Relaxed structures: Ga6PSb5

In Ga6PSb5, one Ga atom in 12 (site 2 of 6) was replaced by Si or Ge. All runs used one cell of 24 atoms, in which the atoms and the lattice relaxed.

Ga6PSb5 (Pm), relaxed in GAM (VASP):
{"group": "Pm", "cell": {"a": 7.582, "b": 4.376, "c": 10.703, "beta": 90.02}, "sites": [["Ga", "1a", 0.3349, 0, 0.3268], ["Ga", "1a", 0.6684, 0, 0.6889], ["Ga", "1a", 0.9759, 0, 0.9919], ["Ga", "1b", 0.168, 0.5, 0.6643], ["Ga", "1b", 0.5203, 0.5, 0.9881], ["Ga", "1b", 0.8309, 0.5, 0.3405], ["P", "1a", 0.6673, 0, 0.9161], ["Sb", "1a", 0.3399, 0, 0.583], ["Sb", "1a", 0.9942, 0, 0.2489], ["Sb", "1b", 0.1656, 0.5, 0.9153], ["Sb", "1b", 0.5052, 0.5, 0.2423], ["Sb", "1b", 0.8295, 0.5, 0.5939]]}

Ga6PSb5 (Pm), relaxed in HSE06 (our DFT code):
{"group": "Pm", "cell": {"a": 7.385, "b": 4.263, "c": 10.434, "beta": 90.0}, "sites": [["Ga", "1a", 0.3354, 0, 0.3272], ["Ga", "1a", 0.6673, 0, 0.687], ["Ga", "1a", 0.9784, 0, 0.9933], ["Ga", "1b", 0.1677, 0.5, 0.6646], ["Ga", "1b", 0.5188, 0.5, 0.9883], ["Ga", "1b", 0.8311, 0.5, 0.3401], ["P", "1a", 0.6663, 0, 0.9169], ["Sb", "1a", 0.3392, 0, 0.5823], ["Sb", "1a", 0.9952, 0, 0.2492], ["Sb", "1b", 0.1663, 0.5, 0.916], ["Sb", "1b", 0.5051, 0.5, 0.242], ["Sb", "1b", 0.8291, 0.5, 0.5931]]}

Si substituting for Ga (site 2 of 6) in Ga6PSb5 (Pm), 1 in 12, relaxed in r2SCAN (our DFT code):
24
Lattice="-7.3236 4.3213 0.0263 7.3236 4.3213 -0.0263 0.037 -4.3213 -10.3216" pbc="T T T"
Sb 3.647 2.161 -7.922
Sb -3.666 2.161 -7.831
Sb 0.074 -0.009 -7.728
Sb 0.074 4.331 -7.728
Ga -2.446 0.003 -6.978
Ga 4.878 -0.003 -7.004
Ga -6.046 2.161 -6.772
Ga 1.255 2.161 -6.807
Sb -2.463 -0.019 -4.315
Sb -2.463 4.34 -4.315
Sb 1.294 2.161 -4.153
Sb -6.036 2.161 -4.148
Ga -1.237 2.161 -3.489
Ga 6.115 2.161 -3.473
Ga -4.858 4.308 -3.182
Ga 2.466 4.335 -3.208
Sb -1.242 2.161 -0.85
P -4.831 4.303 -0.789
P 2.493 4.34 -0.815
Sb -1.233 6.482 -0.836
Ga 3.464 2.161 -0.175
Si 3.451 6.482 -0.225
Ga 0.159 4.344 -0.063
Ga -7.164 4.298 -0.037

Si substituting for Ga (site 2 of 6) in Ga6PSb5 (Pm), 1 in 12, relaxed in PBEsol (our DFT code):
24
Lattice="-7.2974 4.3036 0.0293 7.2974 4.3036 -0.0293 0.0412 -4.3036 -10.285" pbc="T T T"
Sb 3.631 2.152 -7.899
Sb -3.651 2.152 -7.809
Sb 0.08 -0.009 -7.701
Sb 0.08 4.312 -7.701
Ga -2.434 0.001 -6.96
Ga 4.863 -0.001 -6.989
Ga 1.253 2.152 -6.772
Ga -6.021 2.152 -6.742
Sb -2.456 -0.019 -4.306
Sb -2.456 4.323 -4.306
Sb -6.014 2.152 -4.128
Sb 1.296 2.152 -4.125
Ga -1.234 2.152 -3.479
Ga 6.09 2.152 -3.464
Ga -4.836 4.285 -3.163
Ga 2.462 4.322 -3.193
Sb -1.235 2.152 -0.845
P -4.81 4.275 -0.78
P 2.487 4.333 -0.809
Sb -1.236 6.455 -0.829
Ga 3.446 2.152 -0.182
Si 3.444 6.455 -0.227
Ga 0.162 4.33 -0.065
Ga -7.136 4.277 -0.035

Si substituting for Ga (site 2 of 6) in Ga6PSb5 (Pm), 1 in 12, relaxed in GAM (VASP):
24
Lattice="-7.5489 4.412 0.0175 7.5489 4.412 -0.0175 0.0247 -4.412 -10.6178" pbc="T T T"
Sb 3.741 2.206 -8.175
Sb -3.793 2.206 -8.057
Sb 0.066 0.001 -7.955
Sb 0.066 4.411 -7.955
Ga -2.525 0.002 -7.184
Ga 5.024 -0.002 -7.201
Ga -6.246 2.206 -6.996
Ga 1.294 2.206 -6.985
Sb -2.554 -0.012 -4.441
Sb -2.554 4.424 -4.441
Sb -6.25 2.206 -4.304
Sb 1.341 2.206 -4.23
Ga -1.271 2.206 -3.581
Ga 6.29 2.206 -3.584
Ga -5.012 4.361 -3.255
Ga 2.537 4.463 -3.272
Sb -1.311 2.206 -0.871
Sb -1.272 6.618 -0.893
P -4.976 4.268 -0.816
P 2.573 4.556 -0.834
Ga 3.595 2.206 -0.17
Si 3.563 6.618 -0.207
Ga -7.374 4.355 -0.051
Ga 0.175 4.469 -0.069

Si substituting for Ga (site 2 of 6) in Ga6PSb5 (Pm), 1 in 12, relaxed in HSE06 (our DFT code):
24
Lattice="-7.3281 4.326 0.0253 7.3281 4.326 -0.0253 0.0356 -4.326 -10.3301" pbc="T T T"
Sb 3.65 2.163 -7.934
Sb -3.667 2.163 -7.839
Sb 0.074 -0.009 -7.734
Sb 0.074 4.335 -7.734
Ga -2.448 0.002 -6.984
Ga 4.88 -0.002 -7.009
Ga -6.05 2.163 -6.779
Ga 1.256 2.163 -6.815
Sb -2.465 -0.019 -4.319
Sb -2.465 4.345 -4.319
Sb -6.039 2.163 -4.153
Sb 1.295 2.163 -4.156
Ga -1.24 2.163 -3.49
Ga 6.118 2.163 -3.475
Ga -4.861 4.312 -3.185
Ga 2.467 4.34 -3.21
Sb -1.249 2.163 -0.848
P -4.833 4.304 -0.787
P 2.495 4.348 -0.813
Sb -1.235 6.489 -0.836
Ga 3.465 2.163 -0.176
Si 3.457 6.489 -0.225
Ga 0.156 4.35 -0.062
Ga -7.172 4.302 -0.037

Ge substituting for Ga (site 2 of 6) in Ga6PSb5 (Pm), 1 in 12, relaxed in r2SCAN (our DFT code):
24
Lattice="-7.3595 4.3222 0.0081 7.3595 4.3222 -0.0081 0.0114 -4.3222 -10.3621" pbc="T T T"
Sb -3.695 2.161 -7.852
Sb 3.669 2.161 -7.891
Sb 0.059 -0.016 -7.763
Sb 0.059 4.338 -7.763
Ga -2.461 0.004 -6.984
Ga 4.899 -0.004 -6.992
Ga 1.247 2.161 -6.867
Ga -6.09 2.161 -6.802
Sb -2.488 -0.018 -4.319
Sb -2.488 4.34 -4.319
Sb -6.07 2.161 -4.166
Sb 1.259 2.161 -4.226
Ga -1.254 2.161 -3.494
Ga 6.14 2.161 -3.467
Ga -4.91 4.347 -3.227
Ga 2.449 4.298 -3.235
Sb -1.216 2.161 -0.865
P 2.453 4.228 -0.848
P -4.907 4.417 -0.84
Sb -1.215 6.483 -0.839
Ge 3.473 6.483 -0.221
Ga 3.514 2.161 -0.141
Ga -7.202 4.332 -0.055
Ga 0.157 4.312 -0.063

Ge substituting for Ga (site 2 of 6) in Ga6PSb5 (Pm), 1 in 12, relaxed in PBEsol (our DFT code):
24
Lattice="-7.3325 4.306 0.0108 7.3325 4.306 -0.0108 0.0152 -4.306 -10.3231" pbc="T T T"
Sb 3.654 2.153 -7.868
Sb -3.682 2.153 -7.824
Sb 0.063 -0.016 -7.734
Sb 0.063 4.322 -7.734
Ga -2.45 0.003 -6.963
Ga 4.882 -0.003 -6.974
Ga -6.065 2.153 -6.769
Ga 1.245 2.153 -6.836
Sb -2.481 -0.019 -4.307
Sb -2.481 4.325 -4.307
Sb 1.259 2.153 -4.203
Sb -6.046 2.153 -4.143
Ga -1.25 2.153 -3.486
Ga 6.117 2.153 -3.456
Ga -4.889 4.328 -3.208
Ga 2.443 4.284 -3.218
Sb -1.206 2.153 -0.863
P 2.449 4.223 -0.84
P -4.884 4.389 -0.83
Sb -1.217 6.459 -0.831
Ge 3.464 6.459 -0.228
Ga 3.495 2.153 -0.145
Ga -7.173 4.313 -0.054
Ga 0.16 4.299 -0.065

Ge substituting for Ga (site 2 of 6) in Ga6PSb5 (Pm), 1 in 12, relaxed in GAM (VASP):
24
Lattice="-7.5834 4.4228 -0.0013 7.5834 4.4228 0.0013 -0.0019 -4.4228 -10.6688" pbc="T T T"
Sb -3.829 2.211 -8.093
Sb 3.764 2.211 -8.096
Sb 0.049 -0.01 -8.003
Sb 0.049 4.433 -8.003
Ga -2.541 0.01 -7.19
Ga 5.042 -0.01 -7.188
Ga 1.272 2.211 -7.056
Ga -6.292 2.211 -7.023
Sb -2.572 -0.012 -4.442
Sb -2.572 4.435 -4.442
Sb -6.274 2.211 -4.309
Sb 1.289 2.211 -4.338
Ga -1.291 2.211 -3.588
Ga 6.32 2.211 -3.565
Ga -5.069 4.44 -3.32
Ga 2.515 4.406 -3.319
Sb -1.236 2.211 -0.895
P 2.52 4.354 -0.885
P -5.064 4.492 -0.887
Sb -1.256 6.634 -0.882
Ge 3.603 6.634 -0.193
Ga 3.605 2.211 -0.147
Ga -7.4 4.422 -0.08
Ga 0.183 4.423 -0.079

Ge substituting for Ga (site 2 of 6) in Ga6PSb5 (Pm), 1 in 12, relaxed in HSE06 (our DFT code):
24
Lattice="-7.3677 4.327 0.0072 7.3677 4.327 -0.0072 0.0101 -4.327 -10.3751" pbc="T T T"
Sb -3.7 2.163 -7.863
Sb 3.673 2.163 -7.903
Sb 0.058 -0.015 -7.774
Sb 0.058 4.342 -7.774
Ga -2.464 0.005 -6.993
Ga 4.903 -0.005 -7
Ga 1.248 2.163 -6.875
Ga -6.098 2.163 -6.815
Sb -2.491 -0.017 -4.325
Sb -2.491 4.344 -4.325
Sb -6.078 2.163 -4.176
Sb 1.261 2.163 -4.229
Ga -1.256 2.163 -3.497
Ga 6.146 2.163 -3.471
Ga -4.916 4.349 -3.233
Ga 2.452 4.305 -3.24
Sb -1.219 2.163 -0.864
P 2.459 4.243 -0.845
P -4.908 4.411 -0.838
Sb -1.219 6.49 -0.842
Ge 3.481 6.49 -0.218
Ga 3.518 2.163 -0.142
Ga -7.213 4.334 -0.056
Ga 0.154 4.32 -0.063
